Relaxed structures: InGa3Al2N6

In InGa3Al2N6, every Al atom was replaced by B or Sb. Each began in the structure of InGa3Al2N6, and the atoms and the lattice relaxed within its symmetry.

InGa3B2N6 (P3m1), unstable to distortion according to a learned potential, relaxed in PBEsol (VASP):
{"group": "P3m1", "cell": {"a": 3.042, "c": 15.196}, "sites": [["B", "1a", 0, 0, 0.8185], ["B", "1b", "1/3", "2/3", 0.6831], ["Ga", "1a", 0, 0, 0.1545], ["Ga", "1b", "1/3", "2/3", 0.3291], ["Ga", "1b", "1/3", "2/3", 0.9798], ["In", "1a", 0, 0, 0.5172], ["N", "1a", 0, 0, 0.0292], ["N", "1a", 0, 0, 0.3779], ["N", "1a", 0, 0, 0.7184], ["N", "1b", "1/3", "2/3", 0.2037], ["N", "1b", "1/3", "2/3", 0.5858], ["N", "1b", "1/3", "2/3", 0.8528]]}

InGa3Sb2N6 (P3m1), held on the lattice of InGa3Al2N6, relaxed in PBEsol (VASP):
{"group": "P3m1", "cell": {"a": 3.21, "c": 15.738}, "sites": [["Ga", "1a", 0, 0, 0.1747], ["Ga", "1b", "1/3", "2/3", 0.0326], ["Ga", "1b", "1/3", "2/3", 0.3176], ["In", "1a", 0, 0, 0.4722], ["N", "1a", 0, 0, 0.056], ["N", "1a", 0, 0, 0.3409], ["N", "1a", 0, 0, 0.7249], ["N", "1b", "1/3", "2/3", 0.199], ["N", "1b", "1/3", "2/3", 0.516], ["N", "1b", "1/3", "2/3", 0.9145], ["Sb", "1a", 0, 0, 0.852], ["Sb", "1b", "1/3", "2/3", 0.6496]]}
